Crystal record: Rb2NaNiF6 (Fm-3m)

The starting structure is Materials Project mp-556353.

VASP relaxed the atoms and the lattice in PBE+U, with PBE PAW potentials (F, Na_pv, Ni_pv, Rb_sv), a 520 eV cutoff, Gaussian smearing of 0.05 eV, U = 6.2 eV on Ni d and 5×5×5 k-points along the computed cell's own vectors. r2SCAN was run once at that geometry, with no U, from the same starting spins. The spins are collinear and spin–orbit coupling is left out, so no moment has an orbital part. An atom's moment is the part within a sphere round it, so the atoms' moments needn't add up to the cell's. In a test, such moments on V to Ni lay typically 0.2 to 0.4 μB from measured ordered moments. In a test, a search of spin orders like the one below ended with antiparallel spins for three in four known antiferromagnets, and with parallel ones for seven in eight ferromagnets.

Computing times, on virtual CPUs of a shared server
Method | k-points | Work | Runs | Total CPU time
PBE+U (VASP) | 5×5×5 | 1 cell of 10 atoms, relaxed | 20 | 28 h
r2SCAN (VASP) | 5×5×5 | 1 cell of 10 atoms, fixed geometry | 1 | 75 min
A total includes any relaxation, mostly from another method's geometry, and further runs for band edges, spin states, other properties or references, whose cells and meshes can differ.

The PBE+U formation energy is against the pure elements, each relaxed by the same method but with no U on Ni. It includes the fitted corrections of Wang et al. (2021) that the Materials Project uses: −0.462 eV for each F and −2.541 eV for each Ni. In a test on known compounds, such values lay typically 0.05 eV per atom from measured enthalpies, and over 0.18 in one case of ten. It doesn't show whether the crystal is stable against other compounds.

The crystal is cubic, Fm-3m (No. 225), with a = 8.527 Å. These and the sites are of the conventional cell, and the computed one has 10 atoms.

Element | Site | Position | Spin moment in PBE+U (μB) | Spin moment in r2SCAN (μB)
F | 24e | 0, 0, 0.2738 | 0.10 | 0.00
Na | 4a | 0, 0, 0 | 0.00 | 0.00
Ni | 4b | 0, 0, 1/2 | 2.33 | 1.01
Rb | 8c | 1/4, 1/4, 1/4 | 0.00 | 0.00

Net spin moment of the 10-atom cell: PBE+U gives 3.00 μB, r2SCAN gives 1.00 μB
Formation energy: PBE+U gives −2.670 eV/atom
Volume: PBE+U gives 15.50 Å³ per atom

In PBE+U the state given has parallel spins, and a gap at the computed k-points. Its spins started with sizes of 1 μB on Ni. The crystal was first relaxed from a start with parallel spins, and two other patterns of signs were then tried at that geometry. The first state was taken further. The nearest other had antiparallel spins that cancel, and lay 17 meV per atom of Ni above it. An order that wasn't tried may lie lower. While the symmetry was kept, the lowest of these states had partly filled d levels and no gap. So it was relaxed again with no symmetry, which lets the d orbitals fill otherwise. That lowered it by 39 meV per atom, and gave the structure and values here. The orders weren't compared again. Any distortions of under 0.02 Å were then averaged out. r2SCAN reached another spin state than PBE+U did.

The measured lattice constant a is 8.37 Å (Alter et al., 1974), while PBE+U gives 8.527 Å.